Crystal record: CuZn2ScS4 (I-42m)

CuZn2ScS4 was derived from CuZn2GaS4 (I-42m) by replacing Ga by Sc.

PBEsol: plane-wave DFT (GPAW), gave the structure
PET-MAD-S 1.6: machine-learned potential, relaxed for itself
LAK: meta-GGA DFT (VASP), at the PBEsol geometry

Computing times, on virtual CPUs of a shared server
Method | k-points | One run
PBEsol (GPAW) | 6×6×6 | 5.1 min on 2 CPUs
LAK (VASP) | 6×6×6 | not given
PET-MAD-S 1.6 | n/a | under 1 s on 1 CPU
One run is the wall time to compute the 8-atom cell from scratch, at fixed geometry with those k-points, plus any analysis of its bands, orbitals and charges, which differs between methods.

The formation energy's elemental references include the S8 molecule.

data_CuZn2ScS4
_symmetry_space_group_name_H-M 'I-42m'
_symmetry_Int_Tables_number 121
_cell_length_a 5.341
_cell_length_b 5.341
_cell_length_c 11.118
_cell_angle_alpha 90
_cell_angle_beta 90
_cell_angle_gamma 90
loop_
_atom_site_label
_atom_site_fract_x
_atom_site_fract_y
_atom_site_fract_z
S1 0.2381 0.2381 0.3718
Cu1 0 0 0.5
Zn1 0 0.5 0.25
Sc1 0 0 0

Sc has 4 S at 2.44 Å; Zn has 4 S at 2.33 Å; Cu has 4 S at 2.29 Å.

Property | PBEsol | PET-MAD-S 1.6 | LAK
Band gap (eV) | 1.58 | n/a | 1.93
Formation energy (eV/atom) | −0.987 | −1.179 | n/a
Volume per atom (Å³) | 19.82 | 20.23 | n/a
Bulk modulus (GPa) | n/a | 74 | n/a
Harmonic-mean electron mass (m_e) | 0.710 | n/a | 0.755
Harmonic-mean hole mass (m_e) | 1.06 | n/a | 1.34

In PBEsol the gap is indirect; the valence edge is mainly Cu d and S p; the conduction edge is mainly Sc d.

At 0 K, PET-MAD-S 1.6 finds no imaginary vibration in a supercell of 64 atoms.